Crystal record: Rb2Tl2BrCl5 (I4mm)

Rb2Tl2BrCl5 was built from Cs2Tl2BrCl5 (I4mm; itself made from CsTlCl3 by substitution) by replacing Cs by Rb.

How was it computed?
VASP relaxed the cell in PBEsol, with PBE PAW potentials (Cl, Br, Rb_sv, Tl_d), a 450 eV cutoff, Gaussian smearing of 0.02 eV. That geometry also served for the hybrid HSE06 (VASP). A copy was also relaxed with the machine-learned potential MACE-MPA-0.

Computing times, on virtual CPUs of a shared server
Method | k-points | One run
PBEsol (VASP) | 4×4×4 | 2.2 min on 1 CPU
r2SCAN (VASP) | 4×4×4 | 4.4 min on 2 CPUs
HSE06 (VASP) | 2×2×2 | 2.7 min on 4 CPUs
MACE-MPA-0 | n/a | under 1 s on 1 CPU
One run is the wall time to compute the 10-atom cell from scratch, at fixed geometry with those k-points, plus any analysis of its bands, orbitals and charges, which differs between methods.

A machine-learned potential finds that this structure, once disturbed, distorts and gains at least 19 meV per atom. Spin-orbit coupling is left out of the properties listed below, though the crystal holds Tl. The formation energy's elemental references include the Br2 molecule.

Where are the atoms?
data_Rb2Tl2BrCl5
_symmetry_space_group_name_H-M 'I4mm'
_symmetry_Int_Tables_number 107
_cell_length_a 7.805
_cell_length_b 7.805
_cell_length_c 11.411
_cell_angle_alpha 90
_cell_angle_beta 90
_cell_angle_gamma 90
loop_
_atom_site_label
_atom_site_fract_x
_atom_site_fract_y
_atom_site_fract_z
Cl1 0.2637 0.2637 0.4773
Cl2 0 0 0.7593
Br1 0 0 0.228
Rb1 0 0.5 0.3025
Tl1 0 0 0.5083
Tl2 0 0 0.9905

What does the calculation predict?
Band gap (eV): PBEsol gives 0.71, HSE06 gives 1.41
Formation energy (eV/atom): PBEsol gives −1.284, MACE-MPA-0 gives −1.375
Volume per atom (Å³): PBEsol gives 34.76, MACE-MPA-0 gives 37.70
Harmonic-mean electron mass (m_e): PBEsol gives 0.278
Harmonic-mean hole mass (m_e): PBEsol gives 0.56

In PBEsol the gap is indirect; the valence edge is mainly Cl p, Tl s and Br p; the conduction edge is mainly Tl s and Cl p.

What is known of its stability?
At 0 K, MACE-MPA-0 finds it unstable, with imaginary vibration at the zone centre (down to 35i cm⁻¹).